Triclinic Cs3ZnF6 from first principles

This crystal was modelled from K3ZnF6 (P-1) by replacing K by Cs.

How was it computed?
Structure relaxed by PBEsol in a DFT program. Relaxed separately: the hybrid HSE06 and r2SCAN.

Computing times, on virtual CPUs of a shared AMD EPYC server
Method | k-points | One run
PBEsol | 6×6×6 | 76 s on 1 CPU
r2SCAN | 6×6×6 | 75 s on 1 CPU
HSE06 | 6×6×6 | 81 s on 6 CPUs
One run is the wall time to compute the 10-atom cell from scratch, at fixed geometry with those k-points, plus any analysis of its bands, orbitals and charges, which differs between methods.

PBEsol: This metal's shear constants change too much with the k-mesh or smearing to give. HSE06 tends to make a metal's bands too wide and its moments too large, so a GGA is often nearer to measurement. The density of states is a broadened average over interpolated bands, and can be 20% or more from the value at the Fermi level itself. A review of the runs doubts the highest phonon at Γ and density of states from HSE06, as this method may have relaxed the cell to another structure than the given one. A review of the runs doubts the density of states from HSE06, as the average over energy may be far from the value at the Fermi level itself, and can even change the other way.

Where are the atoms?
data_Cs3ZnF6
_symmetry_space_group_name_H-M 'P-1'
_symmetry_Int_Tables_number 2
_cell_length_a 6.477
_cell_length_b 6.485
_cell_length_c 6.618
_cell_angle_alpha 61.44
_cell_angle_beta 61.4
_cell_angle_gamma 60.67
loop_
_atom_site_label
_atom_site_fract_x
_atom_site_fract_y
_atom_site_fract_z
F1 0.2501 0.7274 0.3325
F2 0.6991 0.3428 0.2439
F3 0.3207 0.2611 0.6818
Cs1 0 0 0
Cs2 0.2469 0.2517 0.26
Zn1 0.5 0.5 0.5

What is known of its stability?
The machine-learned potential PET-MAD-S 1.6 relaxes the crystal into a higher symmetry, or very nearly so.

What does the calculation predict?
Property | Method and value
Formation energy (eV/atom) | PBEsol gives −2.390, HSE06 gives −2.353, r2SCAN gives −2.595
Volume per atom (Å³) | PBEsol gives 20.17, HSE06 gives 21.17, r2SCAN gives 20.59
Bulk modulus (GPa) | PBEsol gives 33
Density of states at E_F (states/eV per atom) | PBEsol gives 0.70, HSE06 gives 0.56, r2SCAN gives 0.75
Highest phonon at Γ (cm⁻¹) | PBEsol gives 414, HSE06 gives 480, r2SCAN gives 432

It has no band gap in PBEsol, and the states at the Fermi level are mainly F p and Zn d. It has none in HSE06 either.